Computed properties of Hf3ScTa4Ga4 (I4mm)

This crystal was derived from ScTaGa (P4/nmm) by replacing 75% of the Sc by Hf in an ordered pattern.

Method
Our DFT code relaxed the cell in r2SCAN, with our DFT code's soft PAW datasets, plane waves to 500 eV, Gaussian smearing of 0.1 eV. That geometry also served for WC (GPAW). A copy was also relaxed with PBEsol (our DFT code) and the machine-learned potential PET-OMat-S.

Computing times, on virtual CPUs of a shared AMD EPYC server
Method | k-points | One run
r2SCAN (our DFT code) | 6×6×6 | 2 min on 1 CPU
PBEsol (our DFT code) | 6×6×6 | 86 s on 1 CPU
WC (GPAW) | 6×6×6 | not given
PET-OMat-S | n/a | 1 s on 1 CPU
One run is the wall time to compute the 12-atom cell from scratch, at fixed geometry with those k-points, plus any analysis of its bands, orbitals and charges, which differs between methods.

The density of states is a broadened average over interpolated bands, and can be 20% or more from the value at the Fermi level itself.

Structure
{"space_group": "I4mm (No. 107)", "abc_angstrom": [5.498, 5.498, 14.868], "angles": [90, 90, 90], "sites": [["Hf", "4b", 0, 0.5, 0.4235], ["Hf", "2a", 0, 0, 0.5752], ["Sc", "2a", 0, 0, 0.0742], ["Ga", "4b", 0, 0.5, 0.1149], ["Ga", "2a", 0, 0, 0.386], ["Ga", "2a", 0, 0, 0.8857], ["Ta", "8c", 0.2499, 0.2499, 0.2505]]}

Properties
Method | Formation energy (eV/atom) | Volume per atom (Å³) | Density of states within 0.4 eV of E_F (states/eV per atom)
r2SCAN | −0.401 | 18.73 | 0.69
PBEsol | −0.364 | 18.33 | 0.76
PET-OMat-S | −0.335 | 19.05 | n/a
WC | n/a | n/a | 0.78

It has no band gap in r2SCAN, and the states at the Fermi level are mainly Hf d and Ta d.

Stability
At 0 K, r2SCAN finds no imaginary vibration at the zone centre, though PET-OMat-S finds almost no stiffness against one strain. Its r2SCAN energy of mixing from ScTaGa and HfTaGa in the P4/nmm structure is +13 meV/atom.